Relaxed structures: Sc2Al

Superlattices of Sc2Al and Zr2Al were built with (0001) interfaces. Each has n planes of Sc and then n of Zr, and n was varied. Each stands free: its atoms and lattice relaxed, so the two kinds of layer share one in-plane lattice. The two pure crystals are given unstrained, in the same structure.

Sc2Al (P63/mmc), relaxed in LDA (CP2K):
{"group": "P6_3/mmc", "cell": {"a": 4.791, "c": 6.005}, "sites": [["Al", "2c", "1/3", "2/3", 0.25], ["Sc", "2a", 0, 0, 0], ["Sc", "2d", "1/3", "2/3", 0.75]]}

ZrScAl (P3m1), 2 + 2 superlattice, relaxed in PBEsol (VASP):
{"group": "P3m1", "cell": {"a": 4.854, "c": 5.958}, "sites": [["Al", "1b", "1/3", "2/3", 0.2438], ["Al", "1c", "2/3", "1/3", 0.7551], ["Sc", "1a", 0, 0, 0.4937], ["Sc", "1b", "1/3", "2/3", 0.7512], ["Zr", "1a", 0, 0, 0.0052], ["Zr", "1c", "2/3", "1/3", 0.2511]]}

ZrScAl (P3m1), 2 + 2 superlattice, relaxed in LDA (CP2K):
{"group": "P3m1", "cell": {"a": 4.802, "c": 5.877}, "sites": [["Al", "1b", "1/3", "2/3", 0.245], ["Al", "1c", "2/3", "1/3", 0.7541], ["Sc", "1a", 0, 0, 0.4935], ["Sc", "1b", "1/3", "2/3", 0.7514], ["Zr", "1a", 0, 0, 0.0051], ["Zr", "1c", "2/3", "1/3", 0.251]]}

ZrScAl (P3m1), 4 + 4 superlattice, relaxed in r2SCAN (VASP):
{"group": "P3m1", "cell": {"a": 4.89, "c": 12.135}, "sites": [["Al", "1b", "1/3", "2/3", 0.1238], ["Al", "1b", "1/3", "2/3", 0.6206], ["Al", "1c", "2/3", "1/3", 0.3732], ["Al", "1c", "2/3", "1/3", 0.8814], ["Sc", "1a", 0, 0, 0.4958], ["Sc", "1a", 0, 0, 0.7543], ["Sc", "1b", "1/3", "2/3", 0.8778], ["Sc", "1c", "2/3", "1/3", 0.6232], ["Zr", "1a", 0, 0, 0.0022], ["Zr", "1a", 0, 0, 0.2493], ["Zr", "1b", "1/3", "2/3", 0.3679], ["Zr", "1c", "2/3", "1/3", 0.1305]]}

ZrScAl (P3m1), 4 + 4 superlattice, relaxed in PBEsol (VASP):
{"group": "P3m1", "cell": {"a": 4.853, "c": 11.962}, "sites": [["Al", "1b", "1/3", "2/3", 0.1231], ["Al", "1b", "1/3", "2/3", 0.6205], ["Al", "1c", "2/3", "1/3", 0.3744], ["Al", "1c", "2/3", "1/3", 0.8812], ["Sc", "1a", 0, 0, 0.4966], ["Sc", "1a", 0, 0, 0.754], ["Sc", "1b", "1/3", "2/3", 0.8767], ["Sc", "1c", "2/3", "1/3", 0.6242], ["Zr", "1a", 0, 0, 0.002], ["Zr", "1a", 0, 0, 0.2488], ["Zr", "1b", "1/3", "2/3", 0.3679], ["Zr", "1c", "2/3", "1/3", 0.1305]]}

ZrScAl (P3m1), 4 + 4 superlattice, relaxed in LDA (CP2K):
{"group": "P3m1", "cell": {"a": 4.805, "c": 11.782}, "sites": [["Al", "1b", "1/3", "2/3", 0.123], ["Al", "1b", "1/3", "2/3", 0.6211], ["Al", "1c", "2/3", "1/3", 0.3748], ["Al", "1c", "2/3", "1/3", 0.8802], ["Sc", "1a", 0, 0, 0.497], ["Sc", "1a", 0, 0, 0.7538], ["Sc", "1b", "1/3", "2/3", 0.8763], ["Sc", "1c", "2/3", "1/3", 0.6246], ["Zr", "1a", 0, 0, 0.0022], ["Zr", "1a", 0, 0, 0.2483], ["Zr", "1b", "1/3", "2/3", 0.3687], ["Zr", "1c", "2/3", "1/3", 0.13]]}
